Relaxed structures: CaSiO3

In CaSiO3, one Si atom in 8 was replaced by V, Fe or Sn. All runs used one cell of 40 atoms, in which the atoms and the lattice relaxed.

CaSiO3 (Pm-3m), relaxed in rVV10+U (our DFT code):
{"group": "Pm-3m", "cell": {"a": 3.614}, "sites": [["Ca", "1a", 0, 0, 0], ["O", "3c", 0, 0.5, 0.5], ["Si", "1b", 0.5, 0.5, 0.5]]}

V substituting for Si in CaSiO3 (Pm-3m), 1 in 8, spin-polarized, relaxed in r2SCAN (our DFT code):
{"group": "Pm-3m", "cell": {"a": 7.202}, "sites": [["Ca", "8g", 0.2523, 0.2523, 0.2523], ["O", "6e", 0, 0, 0.2615], ["O", "6f", 0.251, 0.5, 0.5], ["O", "12h", 0, 0.2519, 0.5], ["Si", "1b", 0.5, 0.5, 0.5], ["Si", "3c", 0, 0.5, 0.5], ["Si", "3d", 0, 0, 0.5], ["V", "1a", 0, 0, 0]]}

V substituting for Si in CaSiO3 (Pm-3m), 1 in 8, spin-polarized, relaxed in PBEsol (VASP):
{"group": "Pm-3m", "cell": {"a": 7.206}, "sites": [["Ca", "8g", 0.2521, 0.2521, 0.2521], ["O", "6e", 0, 0, 0.2608], ["O", "6f", 0.2509, 0.5, 0.5], ["O", "12h", 0, 0.2517, 0.5], ["Si", "1b", 0.5, 0.5, 0.5], ["Si", "3c", 0, 0.5, 0.5], ["Si", "3d", 0, 0, 0.5], ["V", "1a", 0, 0, 0]]}

Fe substituting for Si in CaSiO3 (Pm-3m), 1 in 8, spin-polarized, relaxed in r2SCAN (our DFT code):
{"group": "Pm-3m", "cell": {"a": 7.201}, "sites": [["Ca", "8g", 0.2513, 0.2513, 0.2513], ["Fe", "1a", 0, 0, 0], ["O", "6e", 0, 0, 0.2613], ["O", "6f", 0.2507, 0.5, 0.5], ["O", "12h", 0, 0.2518, 0.5], ["Si", "1b", 0.5, 0.5, 0.5], ["Si", "3c", 0, 0.5, 0.5], ["Si", "3d", 0, 0, 0.5]]}

Sn substituting for Si in CaSiO3 (Pm-3m), 1 in 8, relaxed in r2SCAN (our DFT code):
{"group": "Pm-3m", "cell": {"a": 7.264}, "sites": [["Ca", "8g", 0.2559, 0.2559, 0.2559], ["O", "6e", 0, 0, 0.2691], ["O", "6f", 0.2523, 0.5, 0.5], ["O", "12h", 0, 0.2536, 0.5], ["Si", "1b", 0.5, 0.5, 0.5], ["Si", "3c", 0, 0.5, 0.5], ["Si", "3d", 0, 0, 0.5], ["Sn", "1a", 0, 0, 0]]}

Sn substituting for Si in CaSiO3 (Pm-3m), 1 in 8, relaxed in PBEsol (VASP):
{"group": "Pm-3m", "cell": {"a": 7.273}, "sites": [["Ca", "8g", 0.2559, 0.2559, 0.2559], ["O", "6e", 0, 0, 0.2688], ["O", "6f", 0.2522, 0.5, 0.5], ["O", "12h", 0, 0.2534, 0.5], ["Si", "1b", 0.5, 0.5, 0.5], ["Si", "3c", 0, 0.5, 0.5], ["Si", "3d", 0, 0, 0.5], ["Sn", "1a", 0, 0, 0]]}

Sn substituting for Si in CaSiO3 (Pm-3m), 1 in 8, relaxed in rVV10+U (our DFT code):
{"group": "Pm-3m", "cell": {"a": 7.353}, "sites": [["Ca", "8g", 0.2562, 0.2562, 0.2562], ["O", "6e", 0, 0, 0.2696], ["O", "6f", 0.2525, 0.5, 0.5], ["O", "12h", 0, 0.2538, 0.5], ["Si", "1b", 0.5, 0.5, 0.5], ["Si", "3c", 0, 0.5, 0.5], ["Si", "3d", 0, 0, 0.5], ["Sn", "1a", 0, 0, 0]]}
